Relaxed structures: Mo2NiAl9

One point defect at a time was put into Mo2NiAl9: Al vacancy (site 5 of 5); Al-on-Mo antisite (next to 9 Al and 3 Ni); N interstitial. The perfect cell has 36 atoms. Its lattice was held, and the atoms relaxed.

Mo2NiAl9 (P1), relaxed in r2SCAN:
36
Lattice="-7.3035 -4.2167 0 -7.3035 4.2167 0 2.4345 -1.4056 -8.6103" pbc="T T T"
Ni -9.738 -0.001 -8.518
Ni -4.869 -0.001 -8.518
Ni 0 -0.001 -8.518
Al -5.7 -4.205 -6.525
Al -8.115 -2.833 -6.525
Al -3.246 -2.833 -6.525
Al -10.529 -1.395 -6.525
Al -5.66 -1.395 -6.525
Al -0.791 -1.395 -6.525
Al -8.134 0.012 -6.525
Al -3.265 0.012 -6.525
Al -5.681 1.384 -6.525
Al -9.738 0 -4.355
Al -4.869 0 -4.355
Al 0 0 -4.355
Mo -4.869 -2.811 -4.32
Mo -7.304 1.406 -4.32
Mo -2.435 1.406 -4.32
Al -7.304 -1.405 -4.232
Al -2.435 -1.405 -4.232
Al -4.869 2.811 -4.232
Al -6.413 -2.836 -2.089
Al -8.987 -1.462 -2.089
Al -4.118 -1.462 -2.089
Al -11.38 0.081 -2.089
Al -6.511 0.081 -2.089
Al -1.642 0.081 -2.089
Al -8.847 1.381 -2.089
Al -3.978 1.381 -2.089
Al -6.553 2.755 -2.089
Al -7.303 -1.405 -0.067
Al -2.434 -1.405 -0.067
Al -4.869 2.812 -0.067
Mo -9.738 0 -0.023
Mo -4.869 0 -0.023
Mo 0 0 -0.023

Mo2NiAl9 (P1), relaxed in PBEsol:
36
Lattice="-7.3104 -4.2207 0 -7.3104 4.2207 0 2.4368 -1.4069 -8.5903" pbc="T T T"
Ni -9.747 0 -8.496
Ni -4.873 0 -8.496
Ni 0 0 -8.496
Al -5.702 -4.208 -6.512
Al -8.126 -2.834 -6.512
Al -3.252 -2.834 -6.512
Al -10.54 -1.399 -6.513
Al -5.666 -1.399 -6.513
Al -0.793 -1.399 -6.513
Al -8.139 0.013 -6.512
Al -3.265 0.013 -6.512
Al -5.689 1.387 -6.512
Mo -4.874 -2.814 -4.31
Al -9.747 0 -4.35
Al -4.874 0 -4.35
Al 0 0 -4.35
Mo -7.311 1.407 -4.31
Mo -2.437 1.407 -4.31
Al -7.311 -1.407 -4.216
Al -2.437 -1.407 -4.216
Al -4.874 2.814 -4.216
Al -6.414 -2.848 -2.082
Al -9.006 -1.462 -2.082
Al -4.133 -1.462 -2.082
Al -11.384 0.09 -2.083
Al -6.511 0.09 -2.083
Al -1.637 0.09 -2.083
Al -8.851 1.372 -2.082
Al -3.977 1.372 -2.082
Al -6.57 2.758 -2.082
Al -7.31 -1.407 -0.071
Al -2.437 -1.407 -0.071
Al -4.874 2.814 -0.071
Mo -9.747 0 -0.021
Mo -4.874 0 -0.021
Mo 0 0 -0.021

Mo2NiAl9 (P1), relaxed in r2SCAN+rVV10:
36
Lattice="-7.2899 -4.2088 0 -7.2899 4.2088 0 2.43 -1.4029 -8.6008" pbc="T T T"
Ni -9.72 -0.001 -8.51
Ni -4.86 -0.001 -8.51
Ni 0 -0.001 -8.51
Al -5.69 -4.197 -6.518
Al -8.1 -2.829 -6.518
Al -3.24 -2.829 -6.518
Al -10.509 -1.391 -6.518
Al -5.649 -1.391 -6.518
Al -0.79 -1.391 -6.518
Al -8.12 0.012 -6.518
Al -3.26 0.012 -6.518
Al -5.67 1.38 -6.518
Mo -4.86 -2.806 -4.315
Al -9.72 0 -4.35
Al -4.86 0 -4.35
Al 0 0 -4.35
Mo -7.29 1.403 -4.315
Mo -2.43 1.403 -4.315
Al -7.29 -1.403 -4.228
Al -2.43 -1.403 -4.228
Al -4.86 2.806 -4.228
Al -6.401 -2.829 -2.087
Al -8.969 -1.46 -2.087
Al -4.109 -1.46 -2.087
Al -11.359 0.079 -2.087
Al -6.499 0.079 -2.087
Al -1.639 0.079 -2.087
Al -8.831 1.38 -2.087
Al -3.971 1.38 -2.087
Al -6.539 2.749 -2.087
Al -7.29 -1.402 -0.065
Al -2.43 -1.402 -0.065
Al -4.86 2.806 -0.065
Mo -9.72 0 -0.023
Mo -4.86 0 -0.023
Mo 0 0 -0.023

A neutral Al vacancy (site 5 of 5) in Mo2NiAl9 (P1), 36-atom cell, relaxed in r2SCAN:
35
Lattice="-7.3035 -4.2167 0 -7.3035 4.2167 0 2.4345 -1.4056 -8.6103" pbc="T T T"
Ni -7.356 -4.173 -8.5
Ni -9.757 -0.082 -8.498
Ni -4.804 0.032 -8.495
Al -5.669 -4.208 -6.474
Al -8.081 -2.823 -6.516
Al -3.247 -2.836 -6.512
Al -10.571 -1.427 -6.463
Al -5.672 -1.352 -6.526
Al -0.795 -1.394 -6.497
Al -8.156 -0.011 -6.513
Al -3.25 -0.008 -6.502
Al -5.682 1.431 -6.453
Al -9.805 -0.036 -4.35
Al -7.231 -4.251 -4.344
Mo -9.634 -2.867 -4.333
Mo -4.873 -2.689 -4.33
Al -4.868 0.07 -4.344
Mo -7.402 1.343 -4.324
Al -7.3 -1.404 -4.238
Al -2.432 -1.407 -4.225
Al -11.397 0.016 -2.207
Al -4.024 1.418 -2.196
Al -6.508 2.774 -2.184
Al -6.408 -2.85 -2.094
Al -9.007 -1.454 -2.107
Al -4.113 -1.477 -2.081
Al -6.493 0.091 -2.098
Al -1.644 0.09 -2.079
Al -8.843 1.373 -2.09
Al -7.318 -1.401 -0.07
Al -4.872 2.813 -0.105
Mo -9.743 0.027 -0.031
Mo -4.841 -0.026 -0.02
Mo -0.025 -0.002 -0.003
Al -9.718 2.805 -0.045

A neutral Al vacancy (site 5 of 5) in Mo2NiAl9 (P1), 36-atom cell, relaxed in PBEsol:
35
Lattice="-7.3104 -4.2207 0 -7.3104 4.2207 0 2.4368 -1.4069 -8.5903" pbc="T T T"
Ni -7.353 -4.184 -8.476
Ni -9.767 -0.079 -8.474
Ni -4.818 0.041 -8.472
Al -5.662 -4.213 -6.455
Al -8.09 -2.826 -6.503
Al -3.253 -2.832 -6.502
Al -5.679 -1.355 -6.515
Al -0.799 -1.4 -6.484
Al -8.162 -0.01 -6.5
Al -3.249 -0.006 -6.492
Al -10.584 -1.437 -6.445
Al -5.692 1.443 -6.431
Al -7.228 -4.262 -4.337
Mo -9.638 -2.873 -4.322
Mo -4.877 -2.685 -4.32
Al -9.824 -0.04 -4.345
Al -4.873 0.08 -4.338
Mo -7.415 1.341 -4.313
Al -7.307 -1.406 -4.224
Al -2.434 -1.408 -4.209
Al -11.408 0.018 -2.207
Al -4.025 1.417 -2.195
Al -6.519 2.774 -2.181
Al -6.408 -2.86 -2.086
Al -9.025 -1.456 -2.1
Al -4.127 -1.477 -2.074
Al -6.497 0.099 -2.089
Al -1.637 0.099 -2.072
Al -8.849 1.363 -2.084
Al -12.185 -1.405 -0.107
Al -7.327 -1.403 -0.072
Mo -9.756 0.024 -0.031
Mo -4.847 -0.022 -0.021
Mo -0.02 -0.003 -0.001
Al -9.726 2.807 -0.049

A neutral Al vacancy (site 5 of 5) in Mo2NiAl9 (P1), 36-atom cell, relaxed in r2SCAN+rVV10:
35
Lattice="-7.2899 -4.2088 0 -7.2899 4.2088 0 2.43 -1.4029 -8.6008" pbc="T T T"
Ni -7.343 -4.165 -8.493
Ni -9.739 -0.082 -8.491
Ni -4.794 0.031 -8.487
Al -5.658 -4.202 -6.466
Al -8.064 -2.818 -6.509
Al -3.241 -2.831 -6.505
Al -10.552 -1.425 -6.455
Al -0.793 -1.39 -6.49
Al -5.662 -1.348 -6.519
Al -8.142 -0.011 -6.506
Al -3.245 -0.009 -6.495
Al -5.67 1.429 -6.444
Al -7.215 -4.245 -4.338
Mo -9.616 -2.861 -4.328
Mo -4.864 -2.684 -4.326
Al -9.789 -0.037 -4.344
Al -4.859 0.072 -4.338
Mo -7.388 1.341 -4.32
Al -7.287 -1.401 -4.234
Al -2.428 -1.404 -4.221
Al -11.378 0.014 -2.206
Al -4.017 1.417 -2.194
Al -6.494 2.768 -2.182
Al -6.398 -2.842 -2.092
Al -8.988 -1.451 -2.105
Al -4.103 -1.476 -2.079
Al -6.483 0.089 -2.095
Al -1.642 0.088 -2.076
Al -8.826 1.373 -2.087
Al -7.306 -1.399 -0.068
Al -4.863 2.807 -0.103
Mo -9.726 0.028 -0.032
Mo -4.832 -0.027 -0.021
Mo -0.024 -0.002 -0.003
Al -9.699 2.8 -0.042

A neutral Al-on-Mo antisite (next to 9 Al and 3 Ni) in Mo2NiAl9 (P1), 36-atom cell, relaxed in r2SCAN:
36
Lattice="-7.3035 -4.2167 0 -7.3035 4.2167 0 2.4345 -1.4056 -8.6103" pbc="T T T"
Al -12.171 -1.404 -8.602
Ni 0.266 -0.166 -8.496
Ni -10.013 -0.147 -8.503
Ni -4.862 0.319 -8.501
Al -8.089 -2.861 -6.561
Al -5.65 -1.355 -6.571
Al -8.176 -0.007 -6.567
Al -5.676 -4.197 -6.452
Al -3.243 -2.821 -6.548
Al -10.536 -1.418 -6.464
Al -0.804 -1.402 -6.538
Al -3.254 0.008 -6.547
Al -5.703 1.403 -6.462
Mo -4.851 -2.785 -4.336
Al -12.167 -1.407 -4.263
Al -7.303 -1.4 -4.265
Al -9.73 0.011 -4.331
Al -4.861 -0.013 -4.335
Al -0.015 0.002 -4.311
Mo -7.313 1.376 -4.333
Mo -2.441 1.408 -4.335
Al -2.44 -1.41 -4.244
Al -6.422 -2.844 -2.139
Al -8.982 -1.463 -2.074
Al -4.157 -1.484 -2.067
Al -11.385 0.08 -2.072
Al -6.506 0.121 -2.075
Al -1.632 0.076 -2.132
Al -8.844 1.385 -2.064
Al -3.944 1.362 -2.079
Al -6.553 2.766 -2.14
Al -2.509 -1.441 -0.069
Al -7.296 -1.328 -0.074
Al -4.802 2.765 -0.074
Mo -9.739 -0.005 -0.023
Mo -4.867 0.004 -0.032

A neutral Al-on-Mo antisite (next to 9 Al and 3 Ni) in Mo2NiAl9 (P1), 36-atom cell, relaxed in PBEsol:
36
Lattice="-7.3104 -4.2207 0 -7.3104 4.2207 0 2.4368 -1.4069 -8.5903" pbc="T T T"
Al -12.182 -1.405 -8.578
Ni 0.264 -0.166 -8.474
Ni -10.022 -0.144 -8.482
Ni -4.864 0.317 -8.48
Al -5.657 -1.356 -6.555
Al -8.095 -2.862 -6.543
Al -3.251 -2.823 -6.537
Al -0.803 -1.407 -6.526
Al -8.183 -0.007 -6.55
Al -3.253 0.012 -6.536
Al -5.681 -4.195 -6.434
Al -10.54 -1.422 -6.447
Al -5.715 1.402 -6.446
Mo -4.855 -2.787 -4.326
Al -12.176 -1.407 -4.25
Al -9.739 0.013 -4.319
Al -4.864 -0.015 -4.332
Al -0.017 0 -4.304
Mo -7.321 1.377 -4.324
Mo -2.445 1.408 -4.324
Al -7.312 -1.399 -4.248
Al -2.443 -1.414 -4.233
Al -6.428 -2.85 -2.135
Al -9.001 -1.47 -2.062
Al -4.176 -1.482 -2.068
Al -11.396 0.09 -2.062
Al -6.504 0.133 -2.074
Al -1.632 0.076 -2.128
Al -3.943 1.348 -2.08
Al -8.844 1.38 -2.053
Al -6.561 2.77 -2.137
Al -2.528 -1.452 -0.074
Al -7.303 -1.31 -0.08
Al -4.788 2.757 -0.079
Mo -9.749 -0.005 -0.018
Mo -4.872 0.004 -0.033

A neutral Al-on-Mo antisite (next to 9 Al and 3 Ni) in Mo2NiAl9 (P1), 36-atom cell, relaxed in r2SCAN+rVV10:
36
Lattice="-7.2899 -4.2088 0 -7.2899 4.2088 0 2.43 -1.4029 -8.6008" pbc="T T T"
Al -12.148 -1.401 -8.593
Ni 0.262 -0.164 -8.487
Ni -9.991 -0.145 -8.495
Ni -4.853 0.315 -8.493
Al -8.073 -2.856 -6.553
Al -5.64 -1.351 -6.564
Al -8.161 -0.007 -6.56
Al -3.236 -2.816 -6.541
Al -10.516 -1.415 -6.458
Al -0.803 -1.398 -6.53
Al -3.248 0.007 -6.54
Al -5.692 1.4 -6.456
Al -5.666 -4.188 -6.446
Mo -4.842 -2.78 -4.331
Al -12.145 -1.404 -4.259
Al -7.289 -1.398 -4.262
Al -9.712 0.011 -4.326
Al -4.852 -0.013 -4.329
Al -0.014 0.001 -4.305
Mo -7.299 1.374 -4.329
Mo -2.436 1.406 -4.33
Al -2.435 -1.408 -4.24
Al -6.41 -2.837 -2.135
Al -8.964 -1.46 -2.071
Al -4.148 -1.482 -2.064
Al -11.364 0.078 -2.07
Al -6.495 0.12 -2.072
Al -1.63 0.075 -2.129
Al -8.828 1.382 -2.061
Al -3.937 1.361 -2.076
Al -6.54 2.761 -2.137
Al -2.505 -1.439 -0.068
Al -7.283 -1.323 -0.073
Al -4.792 2.759 -0.073
Mo -9.721 -0.005 -0.023
Mo -4.858 0.004 -0.032

A neutral N interstitial in Mo2NiAl9 (P1), 36-atom cell, relaxed in r2SCAN:
37
Lattice="-7.3035 -4.2167 0 -7.3035 4.2167 0 2.4345 -1.4056 -8.6103" pbc="T T T"
Ni -4.983 0.004 -8.569
Ni -2.414 -4.178 -8.534
Ni -0.089 -0.116 -8.504
N -3.77 1.291 -7.757
Al -5.716 -4.293 -6.562
Al -10.508 -1.445 -6.558
Al -3.293 -2.882 -6.546
Al -8.028 -2.845 -6.498
Al -5.668 -1.441 -6.548
Al -0.89 -1.411 -6.529
Al -8.172 -0.009 -6.538
Al -3.262 -0.037 -6.495
Al -5.772 1.343 -6.528
Al -4.933 -0.054 -4.397
Al -9.777 -0.024 -4.359
Al -0.024 -0.049 -4.359
Mo -4.914 -2.861 -4.338
Mo -7.359 1.382 -4.336
Mo -2.464 1.375 -4.342
Al -4.872 2.775 -4.31
Al -7.357 -1.429 -4.226
Al -2.485 -1.447 -4.235
Al -4.05 1.252 -2.166
Al -6.531 2.721 -2.157
Al -6.453 -2.851 -2.104
Al -9.078 -1.517 -2.072
Al -4.173 -1.491 -2.112
Al -6.596 0.045 -2.105
Al -1.665 0.041 -2.122
Al -11.413 0.094 -2.1
Al -8.883 1.387 -2.103
Al -11.889 -1.483 -0.149
Al -7.374 -1.452 -0.082
Al -2.505 -1.384 -0.082
Mo -4.965 -0.054 -0.06
Mo -7.306 4.175 -0.071
Mo -9.737 0.003 -0.028

A neutral N interstitial in Mo2NiAl9 (P1), 36-atom cell, relaxed in PBEsol:
37
Lattice="-7.3104 -4.2207 0 -7.3104 4.2207 0 2.4368 -1.4069 -8.5903" pbc="T T T"
Ni -2.438 -4.185 -8.511
Ni -0.051 -0.111 -8.48
Ni -4.984 -0.003 -8.546
N -3.768 1.285 -7.774
Al -5.713 -4.298 -6.543
Al -3.3 -2.879 -6.534
Al -8.036 -2.84 -6.481
Al -10.516 -1.45 -6.549
Al -5.672 -1.445 -6.535
Al -0.893 -1.407 -6.519
Al -8.185 -0.004 -6.528
Al -3.263 -0.029 -6.481
Al -5.796 1.344 -6.511
Al -4.945 -0.054 -4.392
Al -0.022 -0.053 -4.35
Al -9.789 -0.02 -4.35
Mo -4.92 -2.863 -4.327
Mo -7.37 1.383 -4.324
Mo -2.468 1.379 -4.332
Al -4.873 2.779 -4.294
Al -7.369 -1.431 -4.21
Al -2.491 -1.446 -4.217
Al -4.047 1.234 -2.169
Al -6.458 -2.872 -2.099
Al -9.101 -1.513 -2.064
Al -4.197 -1.49 -2.103
Al -6.605 0.048 -2.098
Al -1.657 0.049 -2.115
Al -11.421 0.108 -2.086
Al -8.887 1.391 -2.092
Al -6.533 2.715 -2.142
Al -11.864 -1.501 -0.154
Al -7.38 -1.46 -0.086
Al -2.524 -1.379 -0.088
Mo -4.973 -0.041 -0.059
Mo -7.312 4.163 -0.065
Mo -9.744 0.012 -0.024

A neutral N interstitial in Mo2NiAl9 (P1), 36-atom cell, relaxed in r2SCAN+rVV10:
37
Lattice="-7.2899 -4.2088 0 -7.2899 4.2088 0 2.43 -1.4029 -8.6008" pbc="T T T"
Ni -4.975 0 -8.569
Ni -0.101 -0.116 -8.5
Ni -9.696 0.033 -8.525
N -3.789 1.292 -7.731
Al -5.71 -4.28 -6.557
Al -3.284 -2.877 -6.539
Al -8.02 -2.843 -6.493
Al -10.488 -1.435 -6.547
Al -5.658 -1.438 -6.539
Al -0.882 -1.412 -6.522
Al -8.152 -0.011 -6.53
Al -3.253 -0.042 -6.487
Al -5.745 1.34 -6.524
Al -4.919 -0.054 -4.389
Al -9.756 -0.024 -4.353
Al -0.023 -0.048 -4.355
Mo -4.903 -2.856 -4.333
Mo -7.34 1.378 -4.333
Mo -2.458 1.372 -4.337
Al -4.863 2.771 -4.304
Al -7.341 -1.428 -4.224
Al -2.477 -1.446 -4.232
Al -4.042 1.259 -2.159
Al -6.521 2.718 -2.155
Al -6.439 -2.843 -2.102
Al -9.055 -1.517 -2.07
Al -4.16 -1.488 -2.111
Al -6.579 0.045 -2.105
Al -1.666 0.038 -2.121
Al -11.389 0.09 -2.099
Al -8.866 1.381 -2.103
Al -11.891 -1.472 -0.144
Al -7.356 -1.444 -0.081
Al -2.497 -1.387 -0.082
Mo -4.953 -0.054 -0.059
Mo -7.298 4.174 -0.073
Mo -9.721 -0.003 -0.029
